Relaxed structures: YTaO4

A uniaxial stress strained YTaO4 along [010]. Positive strain is tensile. Indices refer to the conventional cell of the ordered crystal (P2/c). The atoms and the rest of the lattice relaxed, so that the only stress is the imposed one.

YTaO4 (P2/c), -0.5% uniaxial strain along [010], relaxed in PBE (VASP):
{"group": "P2/c", "cell": {"a": 5.153, "b": 5.511, "c": 5.342, "beta": 96.56}, "sites": [["O", "4g", 0.2306, 0.4342, 0.503], ["O", "4g", 0.2506, 0.0864, 0.8996], ["Ta", "2e", 0, 0.3075, 0.75], ["Y", "2f", 0.5, 0.2319, 0.25]]}

YTaO4 (P2/c), +0.5% uniaxial strain along [010], relaxed in PBE (VASP):
{"group": "P2/c", "cell": {"a": 5.143, "b": 5.567, "c": 5.329, "beta": 96.35}, "sites": [["O", "4g", 0.2293, 0.4315, 0.4984], ["O", "4g", 0.2511, 0.09, 0.8992], ["Ta", "2e", 0, 0.3091, 0.75], ["Y", "2f", 0.5, 0.2299, 0.25]]}

YTaO4 (P2/c), +1% uniaxial strain along [010], other dimensions held, relaxed in PBE (VASP):
{"group": "P2/c", "cell": {"a": 5.148, "b": 5.595, "c": 5.335, "beta": 96.46}, "sites": [["O", "4g", 0.2281, 0.4296, 0.4958], ["O", "4g", 0.2516, 0.0923, 0.8983], ["Ta", "2e", 0, 0.3106, 0.75], ["Y", "2f", 0.5, 0.2285, 0.25]]}
